Relaxed structures: CdHg5STe5

One point defect at a time was put into CdHg5STe5: Te vacancy (site 3 of 5); Hg vacancy (site 4 of 5); H interstitial. The perfect cell has 36 atoms. Its lattice was held, and the atoms relaxed.

CdHg5STe5 (Cm), relaxed in r2SCAN:
{"group": "Cm", "cell": {"a": 15.158, "b": 4.583, "c": 12.854, "beta": 115.05}, "sites": [["Cd", "2a", 0.1473, 0.5, 0.835], ["Hg", "2a", 0.0013, 0, 0.5038], ["Hg", "2a", 0.1705, 0.5, 0.3314], ["Hg", "2a", 0.3396, 0, 0.1621], ["Hg", "2a", 0.3421, 0, 0.685], ["Hg", "2a", 0.4991, 0.5, 0.9843], ["S", "2a", 0.4982, 0, 0.8773], ["Te", "2a", 0.0023, 0.5, 0.3752], ["Te", "2a", 0.1661, 0, 0.7168], ["Te", "2a", 0.1671, 0, 0.1989], ["Te", "2a", 0.3317, 0.5, 0.0302], ["Te", "2a", 0.3347, 0.5, 0.5499]]}

CdHg5STe5 (Cm), relaxed in PBEsol:
{"group": "Cm", "cell": {"a": 15.014, "b": 4.538, "c": 12.731, "beta": 115.08}, "sites": [["Cd", "2a", 0.1473, 0.5, 0.8351], ["Hg", "2a", 0.0016, 0, 0.504], ["Hg", "2a", 0.1704, 0.5, 0.3317], ["Hg", "2a", 0.3389, 0, 0.1619], ["Hg", "2a", 0.3423, 0, 0.6849], ["Hg", "2a", 0.4992, 0.5, 0.9839], ["S", "2a", 0.4981, 0, 0.8775], ["Te", "2a", 0.0021, 0.5, 0.3751], ["Te", "2a", 0.1666, 0, 0.7171], ["Te", "2a", 0.167, 0, 0.199], ["Te", "2a", 0.3317, 0.5, 0.03], ["Te", "2a", 0.3348, 0.5, 0.5498]]}

A neutral Te vacancy (site 3 of 5) in CdHg5STe5 (Cm), 36-atom cell, relaxed in r2SCAN:
35
Lattice="-7.5788 -6.875 -0.0224 -7.5788 6.875 -0.0224 5.4773 0 -11.6283" pbc="T T T"
Hg -2.159 2.292 -11.52
Hg -2.172 -2.237 -11.429
Hg -2.172 6.82 -11.429
S -2.812 -4.583 -10.192
S -2.697 0.018 -10.142
S -2.697 4.565 -10.142
Cd -5.157 -0.279 -9.822
Cd -5.157 4.863 -9.822
Cd -5.333 -4.583 -9.655
Te -6.124 -2.29 -8.161
Te 1.455 -0.002 -8.138
Hg -5.386 2.292 -8.057
Hg -2.116 -4.583 -7.776
Hg -1.392 0.109 -7.816
Hg -1.392 4.475 -7.816
Te -2.388 2.292 -6.37
Te -1.957 -2.261 -6.278
Te -9.536 -0.031 -6.3
Hg -4.712 -2.152 -5.571
Hg -12.291 -0.139 -5.594
Te -5.424 0.293 -4.484
Te -5.424 4.29 -4.484
Te -5.58 -4.583 -4.37
Hg -0.837 2.292 -4.019
Hg -8.046 -0.071 -3.681
Hg -8.046 4.655 -3.681
Te -9.001 -2.331 -2.299
Te -1.423 0.039 -2.277
Te -9.016 2.292 -2.333
Hg -4.295 -0.014 -1.955
Hg -4.295 4.597 -1.955
Hg -4.25 -4.583 -1.916
Te -4.851 -2.306 -0.315
Te -12.429 0.015 -0.337
Te -4.847 2.292 -0.332

A neutral Te vacancy (site 3 of 5) in CdHg5STe5 (Cm), 36-atom cell, relaxed in PBEsol:
35
Lattice="-7.507 -6.8071 -0.0209 -7.507 6.8071 -0.0209 5.4274 0 -11.5158" pbc="T T T"
Hg -2.144 2.269 -11.364
Hg -2.154 -2.232 -11.302
Hg -2.154 6.77 -11.302
S -2.778 -4.538 -10.094
S -2.658 0.02 -10.038
S -2.658 4.518 -10.038
Cd -5.116 -0.215 -9.699
Cd -5.116 4.753 -9.699
Cd -5.281 -4.538 -9.576
Te -6.088 -2.266 -8.099
Te 1.419 -0.003 -8.078
Hg -5.111 2.269 -7.943
Hg -2.109 -4.538 -7.688
Hg -1.405 0.117 -7.734
Hg -1.405 4.421 -7.734
Te -1.983 -2.225 -6.206
Te -9.49 -0.044 -6.227
Te -2.376 2.269 -6.245
Hg -4.738 -2.137 -5.552
Hg -12.245 -0.132 -5.572
Te -5.338 0.333 -4.463
Te -5.338 4.205 -4.463
Te -5.546 -4.538 -4.315
Hg -0.839 2.269 -3.875
Hg -7.98 -0.005 -3.729
Hg -7.98 4.543 -3.729
Te -8.894 -2.253 -2.286
Te -1.387 -0.016 -2.265
Te -8.925 2.269 -2.297
Hg -4.203 -4.538 -1.884
Hg -4.223 -0.007 -1.944
Hg -4.223 4.545 -1.944
Te -4.8 -2.272 -0.32
Te -12.307 0.003 -0.341
Te -4.797 2.269 -0.344

A neutral Hg vacancy (site 4 of 5) in CdHg5STe5 (Cm), 36-atom cell, relaxed in r2SCAN:
35
Lattice="-7.5788 -6.875 -0.0224 -7.5788 6.875 -0.0224 5.4773 0 -11.6283" pbc="T T T"
Hg 5.326 0.068 -11.569
Hg -2.253 2.223 -11.592
Hg -2.143 -2.292 -11.522
S -2.756 -4.576 -10.217
S -2.755 -0.007 -10.217
S -2.758 4.583 -10.249
Cd -5.259 -4.586 -9.727
Cd -5.259 0.003 -9.727
Cd -5.259 4.583 -9.736
Te -6.19 -2.292 -8.329
Te 1.397 0 -8.297
Te -6.182 2.291 -8.319
Hg -1.5 4.583 -8.003
Hg -1.491 -4.46 -7.938
Hg -1.491 -0.124 -7.938
Te -9.645 0.009 -6.396
Te -2.066 2.283 -6.374
Te -1.932 -2.292 -6.214
Hg -4.702 -2.292 -5.902
Hg -4.824 2.425 -5.768
Hg -4.824 6.742 -5.768
Te -5.541 -4.585 -4.382
Te -5.541 0.001 -4.382
Te -5.893 4.583 -4.343
Hg -8.35 0.107 -3.785
Hg -0.772 2.184 -3.762
Te -1.348 -0.228 -2.458
Te -8.926 2.52 -2.48
Te -9.055 -2.292 -2.378
Hg -11.667 2.233 -1.952
Hg -4.329 4.583 -2.046
Hg -4.088 0.059 -1.93
Te -4.837 -2.292 -0.427
Te -12.443 -0.009 -0.411
Te -4.864 2.301 -0.389

A neutral Hg vacancy (site 4 of 5) in CdHg5STe5 (Cm), 36-atom cell, relaxed in PBEsol:
35
Lattice="-7.507 -6.8071 -0.0209 -7.507 6.8071 -0.0209 5.4274 0 -11.5158" pbc="T T T"
Hg -2.22 2.226 -11.468
Hg -2.145 -2.269 -11.388
Hg 5.287 0.044 -11.447
S -2.72 -4.541 -10.119
S -2.72 0.003 -10.119
S -2.722 4.538 -10.14
Cd -5.205 -4.544 -9.644
Cd -5.205 0.006 -9.644
Cd -5.208 4.538 -9.647
Te -6.122 -2.269 -8.247
Te 1.373 0 -8.221
Te -6.134 2.269 -8.241
Hg -1.464 4.538 -7.906
Hg -1.479 -4.427 -7.85
Hg -1.479 -0.112 -7.85
Te -9.575 0.006 -6.322
Te -2.068 2.263 -6.301
Te -1.886 -2.269 -6.113
Hg -4.643 -2.269 -5.835
Hg -4.807 2.415 -5.707
Hg -4.807 6.661 -5.707
Te -5.488 -4.54 -4.338
Te -5.488 0.002 -4.338
Te -5.92 4.538 -4.28
Hg -8.271 0.115 -3.754
Hg -0.764 2.155 -3.733
Te -1.307 -0.272 -2.46
Te -8.814 2.541 -2.48
Te -8.968 -2.269 -2.364
Hg -4.276 4.538 -2.045
Hg -4.024 0.038 -1.916
Hg -11.531 2.231 -1.937
Te -4.8 -2.269 -0.421
Te -12.315 -0.003 -0.422
Te -4.808 2.272 -0.401

A neutral H interstitial in CdHg5STe5 (Cm), 36-atom cell, relaxed in r2SCAN:
37
Lattice="-7.5788 -6.875 -0.0224 -7.5788 6.875 -0.0224 5.4773 0 -11.6283" pbc="T T T"
Hg -2.169 -1.955 -11.569
Hg -2.182 2.159 -11.489
H -2.48 -5.066 -10.872
S -2.796 0.059 -10.118
S -2.809 4.344 -10.096
S -2.853 -4.116 -9.99
Cd -5.403 -4.523 -9.779
Cd -5.318 4.6 -9.758
Cd -5.307 0.004 -9.72
Te 1.421 0.034 -8.361
Te -6.215 -2.255 -8.329
Te -6.127 2.315 -8.321
Hg -1.387 0.044 -7.912
Hg -1.441 4.552 -7.866
Hg -8.862 2.321 -7.74
Te -2.071 -2.223 -6.366
Te -9.7 0.006 -6.436
Te -2.074 2.289 -6.331
Hg -4.852 -2.245 -5.868
Hg 2.676 -0.006 -5.842
Hg -4.843 2.306 -5.803
Te -5.543 -4.553 -4.41
Te -5.573 0.017 -4.357
Te -5.578 4.61 -4.357
Hg -8.299 -4.549 -3.861
Hg -8.378 0.026 -3.938
Hg -0.8 -2.246 -3.838
Te -9.007 -2.244 -2.364
Te -8.989 2.306 -2.353
Te -1.421 0.047 -2.285
Hg -4.207 -4.552 -1.971
Hg -11.791 -2.224 -1.925
Hg -4.227 -0.027 -1.895
Te -4.887 -2.298 -0.389
Te -12.45 0.062 -0.397
Te -4.893 2.318 -0.443
Hg -7.523 6.079 -0.087

A neutral H interstitial in CdHg5STe5 (Cm), 36-atom cell, relaxed in PBEsol:
37
Lattice="-7.507 -6.8071 -0.0209 -7.507 6.8071 -0.0209 5.4274 0 -11.5158" pbc="T T T"
Hg -2.128 -1.946 -11.455
Hg -2.164 2.176 -11.362
H -2.435 -5.082 -10.765
S -2.755 0.063 -10.027
S -2.762 4.334 -10
S -2.813 -4.086 -9.905
Cd -5.336 -4.493 -9.665
Cd -5.236 -0.001 -9.613
Cd -5.25 4.545 -9.646
Te 1.394 0.019 -8.272
Te -6.153 -2.242 -8.244
Te -6.086 2.281 -8.241
Hg -1.387 0.039 -7.843
Hg -1.421 4.51 -7.794
Hg -8.818 2.287 -7.73
Te -9.607 0.002 -6.365
Te -2.05 -2.221 -6.307
Te -2.066 2.259 -6.27
Hg -4.796 -2.228 -5.81
Hg 2.657 -0.01 -5.79
Hg -4.811 2.28 -5.756
Te -5.493 -4.517 -4.361
Te -5.521 0.008 -4.309
Te -5.526 4.556 -4.307
Hg -8.291 0.041 -3.896
Hg -8.221 -4.472 -3.836
Hg -0.785 -2.231 -3.811
Te -8.93 -2.215 -2.336
Te -1.419 0.051 -2.295
Te -8.91 2.285 -2.319
Hg -4.174 -4.5 -1.94
Hg -11.689 -2.199 -1.893
Hg -4.194 -0.007 -1.866
Te -4.821 -2.27 -0.37
Te -12.323 0.065 -0.371
Te -4.844 2.299 -0.415
Hg -7.466 6.078 -0.1
